Relaxed structures: HgTeCl

One point defect at a time was put into a sheet of HgTeCl: Cl vacancy; Cl-on-Hg antisite. The perfect cell has 36 atoms. Its lattice was held, and the atoms relaxed.

A sheet of HgTeCl, relaxed in PBEsol (our DFT code):
36
Lattice="0.0081 -13.716 0 14.0215 4.5879 0 0 0 16.2927" pbc="T T F"
Cl 2.344 -10.281 6.506
Cl 9.356 -10.273 6.506
Cl 2.341 -5.709 6.506
Cl 9.353 -5.701 6.506
Cl 2.338 -1.137 6.506
Cl 9.35 -1.129 6.506
Te 6.299 -7.991 6.835
Te 13.311 -7.983 6.835
Te 6.296 -3.419 6.835
Te 13.308 -3.411 6.835
Te 6.293 1.153 6.835
Te 13.305 1.161 6.835
Hg 4.773 -10.278 7.219
Hg 4.77 -5.706 7.219
Hg 11.782 -5.698 7.219
Hg 4.767 -1.134 7.219
Hg 11.779 -1.126 7.219
Hg 11.777 3.446 7.219
Hg 1.621 -10.283 9.074
Hg 8.633 -10.275 9.074
Hg 1.619 -5.711 9.074
Hg 8.631 -5.703 9.074
Hg 1.616 -1.139 9.074
Hg 8.628 -1.131 9.074
Te 0.095 -12.57 9.458
Te 0.093 -7.998 9.458
Te 7.105 -7.99 9.458
Te 0.09 -3.426 9.458
Te 7.102 -3.418 9.458
Te 7.099 1.154 9.458
Cl 4.05 -10.28 9.787
Cl 4.048 -5.708 9.787
Cl 11.06 -5.7 9.787
Cl 4.045 -1.136 9.787
Cl 11.057 -1.128 9.787
Cl 11.054 3.444 9.787

A sheet of HgTeCl, relaxed in r2SCAN (our DFT code):
36
Lattice="0.0256 -13.7895 0 14.4791 4.5949 0 0 0 16.2927" pbc="T T F"
Cl 2.502 -10.335 6.475
Cl 9.746 -10.336 6.475
Cl 2.493 -5.739 6.475
Cl 9.737 -5.74 6.475
Cl 2.485 -1.142 6.475
Cl 9.729 -1.143 6.475
Te 6.467 -8.043 6.849
Te 13.711 -8.044 6.849
Te 6.458 -3.447 6.849
Te 13.702 -3.447 6.849
Te 6.45 1.15 6.849
Te 13.694 1.149 6.849
Hg 4.933 -10.346 7.258
Hg 12.168 -5.75 7.258
Hg 4.924 -5.749 7.258
Hg 4.915 -1.153 7.258
Hg 12.159 -1.154 7.258
Hg 12.151 3.443 7.258
Hg 1.699 -10.333 9.034
Hg 8.942 -10.334 9.034
Hg 1.69 -5.737 9.034
Hg 8.934 -5.738 9.034
Hg 1.681 -1.14 9.034
Hg 8.925 -1.141 9.034
Te 0.164 -12.636 9.443
Te 0.156 -8.039 9.443
Te 7.4 -8.04 9.443
Te 0.147 -3.443 9.443
Te 7.391 -3.444 9.443
Te 7.383 1.153 9.443
Cl 4.129 -10.344 9.818
Cl 4.121 -5.747 9.818
Cl 11.365 -5.748 9.818
Cl 4.112 -1.151 9.818
Cl 11.356 -1.152 9.818
Cl 11.347 3.445 9.818

A neutral Cl vacancy in a sheet of HgTeCl, 36-atom cell, relaxed in PBEsol (our DFT code):
35
Lattice="0.0081 -13.716 0 14.0215 4.5879 0 0 0 16.2927" pbc="T T F"
Cl 9.256 -10.288 6.431
Cl 9.257 -5.598 6.531
Cl 9.324 -1.223 6.487
Cl 2.297 -1.053 6.545
Cl 2.314 -5.77 6.558
Te 6.414 0.939 6.746
Te 13.191 -7.982 6.817
Te 6.414 -7.792 6.765
Te 13.271 -3.434 6.846
Te 13.291 1.172 6.785
Te 6.305 -3.411 6.881
Hg 11.783 -1.113 7.092
Hg 11.701 3.413 7.094
Hg 5.408 -10.288 7.202
Hg 11.71 -5.688 7.16
Hg 4.687 -1.201 7.249
Hg 4.708 -5.636 7.258
Hg 8.593 -10.279 9.024
Hg 8.65 -5.638 9.149
Hg 8.709 -1.204 9.097
Hg 1.611 -5.696 9.193
Hg 1.59 -1.124 9.182
Te 7.122 -7.949 9.42
Te 0.066 -3.417 9.431
Te 7.139 1.085 9.397
Te 0.045 -12.595 9.498
Cl 4.063 -10.31 9.461
Te 0.086 -7.966 9.525
Te 7.072 -3.396 9.516
Hg 1.541 -10.296 9.588
Cl 11.121 -1.131 9.734
Cl 11.012 3.414 9.702
Cl 4.068 -5.692 9.827
Cl 11.063 -5.673 9.797
Cl 4.043 -1.121 9.817

A neutral Cl vacancy in a sheet of HgTeCl, 36-atom cell, relaxed in r2SCAN (VASP):
35
Lattice="0.0234 -13.798 0 14.4293 4.5999 0 0 0 16.2927" pbc="T T F"
Cl 9.584 -10.402 6.4
Cl 2.48 -5.826 6.508
Cl 9.622 -5.636 6.478
Cl 9.648 -1.208 6.454
Cl 2.449 -1.069 6.498
Te 13.554 -8.066 6.746
Te 6.569 -7.893 6.79
Te 6.512 0.981 6.794
Te 13.652 1.162 6.765
Te 13.635 -3.459 6.861
Te 6.48 -3.45 6.88
Hg 12.119 -1.128 7.117
Hg 12.035 3.419 7.077
Hg 12.095 -5.764 7.152
Hg 5.443 -10.35 7.321
Hg 4.882 -5.695 7.285
Hg 4.839 -1.244 7.277
Hg 8.897 -10.364 9.014
Hg 1.683 -5.714 9.139
Hg 8.962 -5.675 9.097
Hg 8.964 -1.206 9.069
Hg 1.662 -1.102 9.153
Te 7.425 -8.008 9.418
Te 0.119 -3.424 9.39
Te 7.378 1.093 9.418
Te 0.087 -12.685 9.47
Cl 4.079 -10.298 9.545
Te 0.095 -7.963 9.531
Te 7.349 -3.438 9.5
Hg 1.497 -10.341 9.651
Cl 11.311 3.396 9.717
Cl 11.379 -5.731 9.813
Cl 11.381 -1.111 9.767
Cl 4.143 -5.737 9.854
Cl 4.12 -1.185 9.854
